Computed properties of Li2SrNb2S7 (I4/mmm)

This crystal was derived from Li2SrNb2O7 (I4/mmm) by replacing O by S.

How was it computed?
PBEsol: plane-wave DFT (VASP), gave the structure
MACE-MPA-0: machine-learned potential, relaxed for itself

Computing times, on virtual CPUs of a shared server
Method | k-points | One run
PBEsol (VASP) | 7×7×7 | 2.6 min on 4 CPUs
MACE-MPA-0 | n/a | under 1 s on 1 CPU
One run is the wall time to compute the 12-atom cell from scratch, at fixed geometry with those k-points, plus any analysis of its bands, orbitals and charges, which differs between methods.

A machine-learned potential finds that this structure, once disturbed, distorts and gains at least 65 meV per atom. The density of states is a broadened average over interpolated bands, and can be 20% or more from the value at the Fermi level itself. The formation energy's elemental references include the S8 molecule.

Where are the atoms?
{"space_group": "I4/mmm (No. 139)", "abc_angstrom": [4.857, 4.857, 19.9], "angles": [90, 90, 90], "sites": [["Li", "4d", 0, 0.5, 0.25], ["S", "8g", 0, 0.5, 0.1141], ["S", "4e", 0, 0, 0.2603], ["S", "2b", 0, 0, 0.5], ["Sr", "2a", 0, 0, 0], ["Nb", "4e", 0, 0, 0.3763]]}

What is known of its stability?
At 0 K, MACE-MPA-0 finds it unstable, with imaginary vibration at the zone centre (down to 138i cm⁻¹).

What does the calculation predict?
Formation energy (eV/atom): PBEsol gives −1.124, MACE-MPA-0 gives −1.077
Volume per atom (Å³): PBEsol gives 19.56, MACE-MPA-0 gives 20.44
Density of states within 0.4 eV of E_F (states/eV per atom): PBEsol gives 0.23

It has no band gap in PBEsol, and the states at the Fermi level are mainly S p and Nb d.